Relaxed structures from a DFT study of ZnO (P63mc) with Ge on 1.39% of the Zn sites (5.9×10²⁰ cm⁻³); periodic array of neutral dopants, at the undoped r2SCAN lattice

They can include metastable forms, forms that only their symmetry keeps from distorting, and reference structures, such as a clean host or a free molecule. Many lattices were held, and may come from another functional.

A doped cell (1 Ge, 72 O and 71 Zn atoms), relaxed in r2SCAN on the undoped crystal's lattice:
144
Lattice="-9.7064 -5.604 0 -9.7064 5.604 0 0 0 -15.6349" pbc="T T T"
Zn -9.657 -3.71 -15.622
Zn -17.748 -0.904 -15.622
Zn -4.901 -0.904 -15.622
Zn -12.94 1.812 -15.622
Zn -9.709 1.812 -15.622
Zn -3.285 1.894 -15.622
O -1.618 -0.934 -13.833
O -9.708 -3.746 -13.666
O -6.469 -3.735 -13.665
O -14.56 -0.934 -13.678
O -11.324 -0.936 -13.665
O -8.089 -0.934 -13.678
O -4.844 -0.931 -13.666
O -12.934 1.874 -13.666
O -9.714 1.874 -13.666
O -6.473 1.869 -13.665
O -3.234 1.858 -13.666
O -8.098 4.673 -13.666
Zn -8.077 -4.664 -13.009
Zn -11.324 -4.615 -12.995
Zn -16.169 -1.868 -13.023
Zn -12.946 -1.861 -13.023
Zn -9.702 -1.861 -13.023
Zn -6.479 -1.868 -13.023
Zn -3.284 -1.896 -12.995
Zn -14.564 0.927 -13.023
Zn -11.324 0.921 -13.009
Zn -8.085 0.927 -13.023
Zn -4.864 0.94 -13.009
Zn -9.658 3.708 -12.995
O -12.942 -1.873 -11.055
O -9.706 -1.873 -11.055
O -6.466 -1.865 -11.055
O -3.223 -1.861 -11.056
O -14.555 0.937 -11.055
O -8.093 0.937 -11.055
O -1.618 0.919 -11.056
O -9.719 3.743 -11.056
O -6.476 3.739 -11.055
O -8.088 -4.67 -11.045
O -11.324 0.933 -11.045
O -4.854 0.934 -11.045
Zn -9.703 -3.736 -10.408
Zn -6.467 -3.733 -10.416
Zn -17.793 -0.931 -10.408
Zn -14.56 -0.934 -10.421
Zn -11.324 -0.939 -10.416
Zn -8.089 -0.934 -10.421
Zn -4.855 -0.931 -10.408
Zn -1.618 -0.934 -10.379
Zn -12.941 1.865 -10.408
Zn -9.708 1.865 -10.408
Zn -6.475 1.871 -10.416
Zn -3.239 1.869 -10.408
O -9.71 -3.738 -8.438
O -6.472 -3.736 -8.443
O -14.56 -0.934 -8.448
O -11.324 -0.933 -8.443
O -8.089 -0.934 -8.448
O -4.85 -0.936 -8.438
O -1.618 -0.934 -8.416
O -12.942 1.872 -8.438
O -9.707 1.872 -8.438
O -6.47 1.868 -8.443
O -3.232 1.866 -8.438
O -8.092 4.668 -8.438
Zn -11.324 -4.665 -7.799
Zn -8.088 -4.67 -7.816
Zn -12.943 -1.867 -7.82
Zn -9.706 -1.867 -7.82
Zn -6.473 -1.868 -7.82
Zn -3.24 -1.871 -7.799
Zn -14.56 0.933 -7.82
Zn -11.324 0.933 -7.816
Zn -8.088 0.933 -7.82
Zn -4.854 0.934 -7.816
Zn -9.702 3.733 -7.799
Zn -6.469 3.736 -7.82
O -11.324 -4.666 -5.816
O -8.088 -4.67 -5.835
O -16.178 -1.866 -5.84
O -12.944 -1.869 -5.84
O -9.705 -1.869 -5.84
O -6.471 -1.866 -5.84
O -3.239 -1.87 -5.816
O -14.558 0.933 -5.84
O -11.324 0.934 -5.835
O -8.091 0.933 -5.84
O -4.853 0.934 -5.835
O -9.703 3.734 -5.816
Zn -12.95 -3.73 -5.219
Zn -9.699 -3.73 -5.219
Zn -6.467 -3.734 -5.23
Zn -17.786 -0.93 -5.219
Zn -14.56 -0.934 -5.226
Zn -11.324 -0.938 -5.23
Zn -8.089 -0.934 -5.226
Zn -4.862 -0.93 -5.219
Zn -1.618 -0.934 -5.231
Zn -12.943 1.858 -5.219
Zn -9.705 1.858 -5.219
Zn -6.474 1.87 -5.23
O -9.708 -3.737 -3.22
O -6.469 -3.735 -3.245
O -14.56 -0.934 -3.24
O -11.324 -0.936 -3.245
O -8.089 -0.934 -3.24
O -4.852 -0.935 -3.22
O -1.618 -0.934 -3.219
O -12.942 1.869 -3.22
O -9.706 1.869 -3.22
O -6.473 1.869 -3.245
O -3.234 1.867 -3.22
O -8.09 4.669 -3.22
Zn -11.324 -4.66 -2.682
Zn -3.244 -1.873 -2.682
Zn -9.698 3.731 -2.682
Zn -8.078 -4.664 -2.627
Zn -12.942 -1.858 -2.628
Zn -9.707 -1.858 -2.628
Zn -6.48 -1.873 -2.628
Zn -14.569 0.929 -2.628
Zn -11.324 0.921 -2.627
Zn -8.08 0.929 -2.628
Zn -4.864 0.94 -2.627
Zn -6.462 3.731 -2.628
O -8.091 -4.671 -0.641
O -12.934 -1.882 -0.641
O -9.715 -1.882 -0.641
O -6.455 -1.868 -0.641
O -3.094 -1.786 -0.581
O -1.618 0.771 -0.581
O -14.552 0.948 -0.641
O -11.324 0.937 -0.641
O -8.096 0.948 -0.641
O -4.851 0.933 -0.641
O -6.487 3.736 -0.641
O -9.848 3.818 -0.581
Zn -6.466 -3.733 -0.001
Zn -14.56 -0.934 -0.016
Zn -11.324 -0.939 -0.001
Zn -8.089 -0.934 -0.016
Ge -1.618 -0.934 -0.001
Zn -6.476 1.871 -0.001
